Relaxed structures: Fe2CoPt

Superlattices of Fe2CoPt and Fe2MnPt were built with (0001) interfaces. Each has n planes of Co and then n of Mn, and n was varied. Indices refer to the conventional cell of the ordered crystal (P-6m2). Each stands free: its atoms and lattice relaxed, so the two kinds of layer share one in-plane lattice. The two pure crystals are given unstrained, in the same structure.

Fe2CoPt (P-6m2), spin-polarized, relaxed in optB88-vdW (VASP):
{"group": "P-6m2", "cell": {"a": 2.684, "c": 8.244}, "sites": [["Co", "1b", 0, 0, 0.5], ["Fe", "2h", "1/3", "2/3", 0.2674], ["Pt", "1e", "2/3", "1/3", 0]]}

Fe4MnCoPt2 (P-6m2), 1 + 1 superlattice, spin-polarized, relaxed in optB88-vdW (VASP) (doubtful):
{"group": "P-6m2", "cell": {"a": 2.651, "c": 16.633}, "sites": [["Co", "1b", 0, 0, 0.5], ["Fe", "2h", "1/3", "2/3", 0.1158], ["Fe", "2h", "1/3", "2/3", 0.3827], ["Mn", "1a", 0, 0, 0], ["Pt", "2i", "2/3", "1/3", 0.2492]]}

Fe4MnCoPt2 (P-6m2), 1 + 1 superlattice, spin-polarized, relaxed in r2SCAN (VASP) (doubtful):
{"group": "P-6m2", "cell": {"a": 2.712, "c": 16.786}, "sites": [["Co", "1b", 0, 0, 0.5], ["Fe", "2h", "1/3", "2/3", 0.1275], ["Fe", "2h", "1/3", "2/3", 0.3878], ["Mn", "1a", 0, 0, 0], ["Pt", "2i", "2/3", "1/3", 0.2587]]}

Fe2MnPt (P-6m2), spin-polarized, relaxed in PBEsol (Quantum ESPRESSO):
{"group": "P-6m2", "cell": {"a": 2.656, "c": 8.475}, "sites": [["Fe", "2h", "1/3", "2/3", 0.256], ["Mn", "1b", 0, 0, 0.5], ["Pt", "1e", "2/3", "1/3", 0]]}

Fe2MnPt (P-6m2), spin-polarized, relaxed in optB88-vdW (VASP):
{"group": "P-6m2", "cell": {"a": 2.698, "c": 8.594}, "sites": [["Fe", "2h", "1/3", "2/3", 0.2564], ["Mn", "1b", 0, 0, 0.5], ["Pt", "1e", "2/3", "1/3", 0]]}

Fe2MnPt (P-6m2), spin-polarized, relaxed in r2SCAN (VASP):
{"group": "P-6m2", "cell": {"a": 2.707, "c": 8.656}, "sites": [["Fe", "2h", "1/3", "2/3", 0.2531], ["Mn", "1b", 0, 0, 0.5], ["Pt", "1e", "2/3", "1/3", 0]]}
